Relaxed structures: YAlO3

Hydrostatic pressure was applied to YAlO3. The atoms and the lattice relaxed at each pressure.

YAlO3 (R-3), at 2 GPa, relaxed in PBEsol (GPAW):
{"group": "R-3", "cell": {"a": 5.195, "c": 14.228}, "sites": [["Al", "6c", 0, 0, 0.3447], ["O", "18f", 0.0158, 0.3941, 0.9239], ["Y", "6c", 0, 0, 0.1319]]}

YAlO3 (R-3), at 4 GPa, relaxed in PBEsol (GPAW):
{"group": "R-3", "cell": {"a": 5.18, "c": 14.163}, "sites": [["Al", "6c", 0, 0, 0.3448], ["O", "18f", 0.0156, 0.3947, 0.9237], ["Y", "6c", 0, 0, 0.1316]]}

YAlO3 (R-3), at 8 GPa, relaxed in PBEsol (GPAW):
{"group": "R-3", "cell": {"a": 5.152, "c": 14.032}, "sites": [["Al", "6c", 0, 0, 0.3448], ["O", "18f", 0.0153, 0.6194, 0.9234], ["Y", "6c", 0, 0, 0.131]]}
